Computed properties of V5CuCo4 (P4/mmm)

V5CuCo4 was derived from V5MnFe4 (P4/mmm) by replacing Mn by Cu, then replacing Fe by Co.

The geometry is from PBEsol (our DFT code, 420 eV cutoff) under symmetry constraints. Values from the machine-learned potential PET-OMat-S and r2SCAN (our DFT code) follow a separate relaxation.

Computing times, on virtual CPUs of a shared AMD EPYC server
Method | k-points | One run
PBEsol (our DFT code) | 11×11×2 | 29 s on 1 CPU
r2SCAN (our DFT code) | 11×11×2 | 32 s on 1 CPU
r2SCAN-L (VASP) | 11×11×2 | not given
PET-OMat-S | n/a | under 1 s on 1 CPU
One run is the wall time to compute the 10-atom cell from scratch, at fixed geometry with those k-points, plus any analysis of its bands, orbitals and charges, which differs between methods.

The cell's proportions changed by 23% as it relaxed. The properties listed below are for a state with no moment on Co. The density of states is a broadened average over interpolated bands, and can be 20% or more from the value at the Fermi level itself.

Property | PBEsol | PET-OMat-S | r2SCAN
Formation energy (eV/atom) | −0.112 | −0.086 | −0.003
Volume per atom (Å³) | 11.45 | 11.89 | 11.61
Bulk modulus (GPa) | 230 | 193 | 226
Density of states at E_F (states/eV per atom) | 1.14 | n/a | 1.09
Shear modulus (GPa) | 71 | 68 | 67
Debye temperature from elasticity (K) | 442 | 434 | 431
Highest phonon at Γ (cm⁻¹) | 302 | 286 | 305

It has no band gap in PBEsol, and the states at the Fermi level are mainly V d and Co d. The hybrid HSE06 in our DFT code has no result, as its electronic state failed the program's own checks. The hybrid HISS in our DFT code has no result, as its electronic state failed the program's own checks.

At 0 K, PBEsol finds no imaginary vibration at the zone centre.

The crystal is tetragonal (P4/mmm). Its primitive cell in POSCAR format:
V5CuCo4
1.0
2.547 0 0
0 2.547 0
0 0 17.651
V Cu Co
5 1 4
Direct
0 0 0
0 0 0.1953
0 0 0.8047
0 0 0.3901
0 0 0.6099
0.5 0.5 0.5
0.5 0.5 0.097
0.5 0.5 0.903
0.5 0.5 0.2935
0.5 0.5 0.7065